Relaxed structures: TiH2

Hydrostatic pressure was applied to TiH2. The atoms and the lattice relaxed at each pressure.

TiH2 (I4/mmm), at 2.5 GPa, relaxed in PBEsol (our DFT code):
{"group": "I4/mmm", "cell": {"a": 3.164, "c": 4.104}, "sites": [["H", "4d", 0, 0.5, 0.25], ["Ti", "2a", 0, 0, 0]]}

TiH2 (I4/mmm), at 2.5 GPa, relaxed in PBE (VASP):
{"group": "I4/mmm", "cell": {"a": 3.193, "c": 4.155}, "sites": [["H", "4d", 0, 0.5, 0.25], ["Ti", "2a", 0, 0, 0]]}

TiH2 (I4/mmm), at 2.5 GPa, relaxed in r2SCAN (our DFT code):
{"group": "I4/mmm", "cell": {"a": 3.181, "c": 4.141}, "sites": [["H", "4d", 0, 0.5, 0.25], ["Ti", "2a", 0, 0, 0]]}

TiH2 (I4/mmm), at 5 GPa, relaxed in PBEsol (our DFT code):
{"group": "I4/mmm", "cell": {"a": 3.153, "c": 4.07}, "sites": [["H", "4d", 0, 0.5, 0.25], ["Ti", "2a", 0, 0, 0]]}

TiH2 (I4/mmm), at 5 GPa, relaxed in PBE (VASP):
{"group": "I4/mmm", "cell": {"a": 3.18, "c": 4.122}, "sites": [["H", "4d", 0, 0.5, 0.25], ["Ti", "2a", 0, 0, 0]]}

TiH2 (I4/mmm), at 5 GPa, relaxed in r2SCAN (our DFT code):
{"group": "I4/mmm", "cell": {"a": 3.168, "c": 4.111}, "sites": [["H", "4d", 0, 0.5, 0.25], ["Ti", "2a", 0, 0, 0]]}

TiH2 (I4/mmm), at 7.5 GPa, relaxed in PBEsol (our DFT code):
{"group": "I4/mmm", "cell": {"a": 3.142, "c": 4.039}, "sites": [["H", "4d", 0, 0.5, 0.25], ["Ti", "2a", 0, 0, 0]]}

TiH2 (I4/mmm), at 7.5 GPa, relaxed in PBE (VASP):
{"group": "I4/mmm", "cell": {"a": 3.167, "c": 4.09}, "sites": [["H", "4d", 0, 0.5, 0.25], ["Ti", "2a", 0, 0, 0]]}

TiH2 (I4/mmm), at 7.5 GPa, relaxed in r2SCAN (our DFT code):
{"group": "I4/mmm", "cell": {"a": 3.156, "c": 4.083}, "sites": [["H", "4d", 0, 0.5, 0.25], ["Ti", "2a", 0, 0, 0]]}
